Relaxed structures: Al3B4N6As

The amount of Ge in Al3B4N6As was varied, by putting it in place of one B atom (site 1 of 4) in cells of 56 and 14 atoms. In each cell the atoms and the lattice relaxed.

Al3B4N6As (R3m), relaxed in PBEsol:
{"group": "R3m", "cell": {"a": 2.906, "c": 51.095}, "sites": [["Al", "3a", 0, 0, 0.2858], ["Al", "3a", 0, 0, 0.4377], ["Al", "3a", 0, 0, 0.5686], ["As", "3a", 0, 0, 0.3898], ["B", "3a", 0, 0, 0.1483], ["B", "3a", 0, 0, 0.7031], ["B", "3a", 0, 0, 0.8551], ["B", "3a", 0, 0, 0.9962], ["N", "3a", 0, 0, 0.1186], ["N", "3a", 0, 0, 0.2496], ["N", "3a", 0, 0, 0.5318], ["N", "3a", 0, 0, 0.6734], ["N", "3a", 0, 0, 0.8253], ["N", "3a", 0, 0, 0.9668]]}

Al3B4N6As (R3m), relaxed in r2SCAN+SOC:
{"group": "R3m", "cell": {"a": 2.927, "c": 50.728}, "sites": [["Al", "3a", 0, 0, 0.4311], ["Al", "3a", 0, 0, 0.5626], ["Al", "3a", 0, 0, 0.7138], ["As", "3a", 0, 0, 0.6107], ["B", "3a", 0, 0, 0.0035], ["B", "3a", 0, 0, 0.145], ["B", "3a", 0, 0, 0.296], ["B", "3a", 0, 0, 0.8521], ["N", "3a", 0, 0, 0.0333], ["N", "3a", 0, 0, 0.175], ["N", "3a", 0, 0, 0.3262], ["N", "3a", 0, 0, 0.4681], ["N", "3a", 0, 0, 0.7504], ["N", "3a", 0, 0, 0.882]]}

Al3B4N6As (R3m), relaxed in HISS:
{"group": "R3m", "cell": {"a": 2.904, "c": 50.413}, "sites": [["Al", "3a", 0, 0, 0.2862], ["Al", "3a", 0, 0, 0.4374], ["Al", "3a", 0, 0, 0.5689], ["As", "3a", 0, 0, 0.3891], ["B", "3a", 0, 0, 0.148], ["B", "3a", 0, 0, 0.704], ["B", "3a", 0, 0, 0.8551], ["B", "3a", 0, 0, 0.9966], ["N", "3a", 0, 0, 0.118], ["N", "3a", 0, 0, 0.2496], ["N", "3a", 0, 0, 0.5318], ["N", "3a", 0, 0, 0.6737], ["N", "3a", 0, 0, 0.825], ["N", "3a", 0, 0, 0.9667]]}

Al3B4N6As (R3m), relaxed in HSE06:
{"group": "R3m", "cell": {"a": 2.917, "c": 50.64}, "sites": [["Al", "3a", 0, 0, 0.4312], ["Al", "3a", 0, 0, 0.5626], ["Al", "3a", 0, 0, 0.7138], ["As", "3a", 0, 0, 0.6109], ["B", "3a", 0, 0, 0.0034], ["B", "3a", 0, 0, 0.145], ["B", "3a", 0, 0, 0.2961], ["B", "3a", 0, 0, 0.852], ["N", "3a", 0, 0, 0.0333], ["N", "3a", 0, 0, 0.175], ["N", "3a", 0, 0, 0.3263], ["N", "3a", 0, 0, 0.4682], ["N", "3a", 0, 0, 0.7504], ["N", "3a", 0, 0, 0.882]]}

Ge substituting for B (site 1 of 4) in Al3B4N6As (R3m), 6.25% Ge, relaxed in r2SCAN:
{"group": "R3m", "cell": {"a": 5.916, "c": 50.846}, "sites": [["Al", "3a", 0, 0, 0.2853], ["Al", "3a", 0, 0, 0.4393], ["Al", "3a", 0, 0, 0.5684], ["Al", "9b", 0.0004, 0.5002, 0.5686], ["Al", "9b", 0.0007, 0.5004, 0.4371], ["Al", "9b", 0.0034, 0.5017, 0.2856], ["As", "3a", 0, 0, 0.3929], ["As", "9b", 0.167, 0.334, 0.7218], ["B", "3a", 0, 0, 0.1476], ["B", "3a", 0, 0, 0.7039], ["B", "3a", 0, 0, 0.855], ["B", "9b", 0.0002, 0.5001, 0.8548], ["B", "9b", 0.0239, 0.5119, 0.9963], ["B", "9b", 0.1686, 0.3371, 0.4812], ["B", "9b", 0.1729, 0.3458, 0.0382], ["Ge", "3a", 0, 0, 0.0017], ["N", "3a", 0, 0, 0.1176], ["N", "3a", 0, 0, 0.2489], ["N", "3a", 0, 0, 0.5315], ["N", "3a", 0, 0, 0.6741], ["N", "3a", 0, 0, 0.8252], ["N", "3a", 0, 0, 0.9646], ["N", "9b", 0.0004, 0.5002, 0.5318], ["N", "9b", 0.0013, 0.5006, 0.2491], ["N", "9b", 0.0017, 0.5008, 0.825], ["N", "9b", 0.0028, 0.5014, 0.9663], ["N", "9b", 0.1682, 0.3364, 0.4515], ["N", "9b", 0.1904, 0.3809, 0.0074]]}

Ge substituting for B (site 1 of 4) in Al3B4N6As (R3m), 6.25% Ge, relaxed in PBEsol:
{"group": "R3m", "cell": {"a": 5.89, "c": 51.042}, "sites": [["Al", "3a", 0, 0, 0.4319], ["Al", "3a", 0, 0, 0.5605], ["Al", "3a", 0, 0, 0.7147], ["Al", "9b", 0.1668, 0.3337, 0.7649], ["Al", "9b", 0.1669, 0.3339, 0.8962], ["Al", "9b", 0.1685, 0.3371, 0.0479], ["As", "3a", 0, 0, 0.6068], ["As", "9b", 0.001, 0.5005, 0.6115], ["B", "3a", 0, 0, 0.145], ["B", "3a", 0, 0, 0.2964], ["B", "3a", 0, 0, 0.8522], ["B", "9b", 0.0039, 0.5019, 0.8518], ["B", "9b", 0.014, 0.507, 0.2955], ["B", "9b", 0.1668, 0.3336, 0.4785], ["B", "9b", 0.1772, 0.3545, 0.3371], ["Ge", "3a", 0, 0, 0.9984], ["N", "3a", 0, 0, 0.0354], ["N", "3a", 0, 0, 0.1748], ["N", "3a", 0, 0, 0.3261], ["N", "3a", 0, 0, 0.4687], ["N", "3a", 0, 0, 0.751], ["N", "3a", 0, 0, 0.8821], ["N", "9b", 0.0037, 0.5018, 0.8815], ["N", "9b", 0.0478, 0.5239, 0.3259], ["N", "9b", 0.1668, 0.3336, 0.8018], ["N", "9b", 0.1673, 0.3347, 0.0843], ["N", "9b", 0.1675, 0.335, 0.5083], ["N", "9b", 0.1679, 0.3358, 0.3668]]}

Ge substituting for B (site 1 of 4) in Al3B4N6As (R3m), 6.25% Ge, relaxed in r2SCAN+SOC:
{"group": "R3m", "cell": {"a": 5.916, "c": 50.845}, "sites": [["Al", "3a", 0, 0, 0.2853], ["Al", "3a", 0, 0, 0.4393], ["Al", "3a", 0, 0, 0.5684], ["Al", "9b", 0.0004, 0.5002, 0.5686], ["Al", "9b", 0.0007, 0.5004, 0.4371], ["Al", "9b", 0.0034, 0.5017, 0.2856], ["As", "3a", 0, 0, 0.3928], ["As", "9b", 0.167, 0.334, 0.7218], ["B", "3a", 0, 0, 0.1476], ["B", "3a", 0, 0, 0.7039], ["B", "3a", 0, 0, 0.855], ["B", "9b", 0.0002, 0.5001, 0.8548], ["B", "9b", 0.0238, 0.5119, 0.9963], ["B", "9b", 0.1686, 0.3371, 0.4812], ["B", "9b", 0.1729, 0.3457, 0.0382], ["Ge", "3a", 0, 0, 0.0017], ["N", "3a", 0, 0, 0.1175], ["N", "3a", 0, 0, 0.249], ["N", "3a", 0, 0, 0.5315], ["N", "3a", 0, 0, 0.6741], ["N", "3a", 0, 0, 0.8252], ["N", "3a", 0, 0, 0.9646], ["N", "9b", 0.0004, 0.5002, 0.5318], ["N", "9b", 0.0013, 0.5006, 0.2491], ["N", "9b", 0.0017, 0.5008, 0.825], ["N", "9b", 0.0028, 0.5014, 0.9663], ["N", "9b", 0.1682, 0.3364, 0.4515], ["N", "9b", 0.1904, 0.3808, 0.0074]]}

Ge substituting for B (site 1 of 4) in Al3B4N6As (R3m), 6.25% Ge, relaxed in HISS:
{"group": "R3m", "cell": {"a": 5.862, "c": 50.554}, "sites": [["Al", "3a", 0, 0, 0.4317], ["Al", "3a", 0, 0, 0.5606], ["Al", "3a", 0, 0, 0.7145], ["Al", "9b", 0.1668, 0.3335, 0.7648], ["Al", "9b", 0.1675, 0.3351, 0.8962], ["Al", "9b", 0.1684, 0.3368, 0.0478], ["As", "3a", 0, 0, 0.6074], ["As", "9b", 0.0006, 0.5003, 0.6117], ["B", "3a", 0, 0, 0.145], ["B", "3a", 0, 0, 0.296], ["B", "3a", 0, 0, 0.8524], ["B", "9b", 0.0029, 0.5014, 0.852], ["B", "9b", 0.0115, 0.5058, 0.295], ["B", "9b", 0.1669, 0.3338, 0.4785], ["B", "9b", 0.1762, 0.3524, 0.3369], ["Ge", "3a", 0, 0, 0.9984], ["N", "3a", 0, 0, 0.0353], ["N", "3a", 0, 0, 0.1749], ["N", "3a", 0, 0, 0.3261], ["N", "3a", 0, 0, 0.4685], ["N", "3a", 0, 0, 0.751], ["N", "3a", 0, 0, 0.8824], ["N", "9b", 0.0026, 0.5013, 0.8817], ["N", "9b", 0.0429, 0.5214, 0.3259], ["N", "9b", 0.1667, 0.3333, 0.8017], ["N", "9b", 0.1673, 0.3345, 0.0843], ["N", "9b", 0.1673, 0.3347, 0.5084], ["N", "9b", 0.1677, 0.3354, 0.367]]}

Ge substituting for B (site 1 of 4) in Al3B4N6As (R3m), 6.25% Ge, relaxed in HSE06:
{"group": "R3m", "cell": {"a": 5.889, "c": 50.801}, "sites": [["Al", "3a", 0, 0, 0.2854], ["Al", "3a", 0, 0, 0.4395], ["Al", "3a", 0, 0, 0.5683], ["Al", "9b", 0.0003, 0.5001, 0.5685], ["Al", "9b", 0.0013, 0.5006, 0.4371], ["Al", "9b", 0.0034, 0.5017, 0.2856], ["As", "3a", 0, 0, 0.393], ["As", "9b", 0.1671, 0.3342, 0.7217], ["B", "3a", 0, 0, 0.1477], ["B", "3a", 0, 0, 0.7038], ["B", "3a", 0, 0, 0.855], ["B", "9b", 0.0004, 0.5002, 0.8548], ["B", "9b", 0.0215, 0.5107, 0.9963], ["B", "9b", 0.1684, 0.3368, 0.4814], ["B", "9b", 0.173, 0.346, 0.0381], ["Ge", "3a", 0, 0, 0.0018], ["N", "3a", 0, 0, 0.1176], ["N", "3a", 0, 0, 0.249], ["N", "3a", 0, 0, 0.5314], ["N", "3a", 0, 0, 0.6739], ["N", "3a", 0, 0, 0.8252], ["N", "3a", 0, 0, 0.9647], ["N", "9b", 0.0002, 0.5001, 0.5317], ["N", "9b", 0.0012, 0.5006, 0.249], ["N", "9b", 0.0015, 0.5008, 0.825], ["N", "9b", 0.0024, 0.5012, 0.9664], ["N", "9b", 0.1682, 0.3365, 0.4517], ["N", "9b", 0.1897, 0.3793, 0.0074]]}

Ge substituting for B (site 1 of 4) in Al3B4N6As (R3m), 25% Ge, relaxed in r2SCAN:
14
Lattice="3.0026 0 0 -1.5013 -2.6004 0 0 1.7336 -17.7201" pbc="T T T"
Ge 1.501 -0.867 -17.568
N 1.501 -0.867 -15.529
Al 0 0 -14.876
N 0 0 -13.002
Al 1.501 0.867 -12.331
N 1.501 0.867 -10.445
B 1.501 -0.867 -9.936
N 1.501 -0.867 -8.415
B 0 0 -7.888
N 0 0 -6.367
Al 0 -1.734 -5.702
As 0 -1.734 -3.248
B 1.501 -0.867 -2.351
N 1.501 -0.867 -0.811

Ge substituting for B (site 1 of 4) in Al3B4N6As (R3m), 25% Ge, relaxed in PBEsol:
14
Lattice="2.9794 0 0 -1.4897 -2.5803 0 0 1.7202 -17.9264" pbc="T T T"
Ge 1.49 -0.86 -17.749
N 1.49 -0.86 -15.672
Al 0 0 -15.007
N 0 0 -13.125
Al 1.49 0.86 -12.445
N 1.49 0.86 -10.549
B 1.49 -0.86 -10.053
N 1.49 -0.86 -8.525
B 0 0 -8.009
N 0 0 -6.482
Al 0 -1.72 -5.803
As 0 -1.72 -3.339
B 1.49 -0.86 -2.347
N 1.49 -0.86 -0.861

Ge substituting for B (site 1 of 4) in Al3B4N6As (R3m), 25% Ge, relaxed in r2SCAN+SOC:
14
Lattice="3.0026 0 0 -1.5013 -2.6003 0 0 1.7335 -17.7188" pbc="T T T"
Ge 1.501 -0.867 -17.567
N 1.501 -0.867 -15.528
Al 0 0 -14.876
N 0 0 -13.001
Al 1.501 0.867 -12.33
N 1.501 0.867 -10.445
B 1.501 -0.867 -9.936
N 1.501 -0.867 -8.415
B 0 0 -7.888
N 0 0 -6.366
Al 0 -1.734 -5.701
As 0 -1.734 -3.248
B 1.501 -0.867 -2.351
N 1.501 -0.867 -0.811

Ge substituting for B (site 1 of 4) in Al3B4N6As (R3m), 25% Ge, relaxed in HISS:
14
Lattice="2.9899 0 0 -1.4949 -2.5893 0 0 1.7262 -17.3866" pbc="T T T"
Ge 1.495 -0.863 -17.23
N 1.495 -0.863 -15.34
Al 0 0 -14.664
N 0 0 -12.813
Al 1.495 0.863 -12.138
N 1.495 0.863 -10.27
B 1.495 -0.863 -9.764
N 1.495 -0.863 -8.255
B 0 0 -7.735
N 0 0 -6.226
Al 0 -1.726 -5.559
As 0 -1.726 -3.113
B 1.495 -0.863 -2.26
N 1.495 -0.863 -0.687

Ge substituting for B (site 1 of 4) in Al3B4N6As (R3m), 25% Ge, relaxed in HSE06:
14
Lattice="3.0035 0 0 -1.5017 -2.6011 0 0 1.7341 -17.5049" pbc="T T T"
Ge 1.502 -0.867 -17.349
N 1.502 -0.867 -15.426
Al 0 0 -14.749
N 0 0 -12.889
Al 1.502 0.867 -12.21
N 1.502 0.867 -10.332
B 1.502 -0.867 -9.825
N 1.502 -0.867 -8.312
B 0 0 -7.788
N 0 0 -6.276
Al 0 -1.734 -5.602
As 0 -1.734 -3.149
B 1.502 -0.867 -2.288
N 1.502 -0.867 -0.716
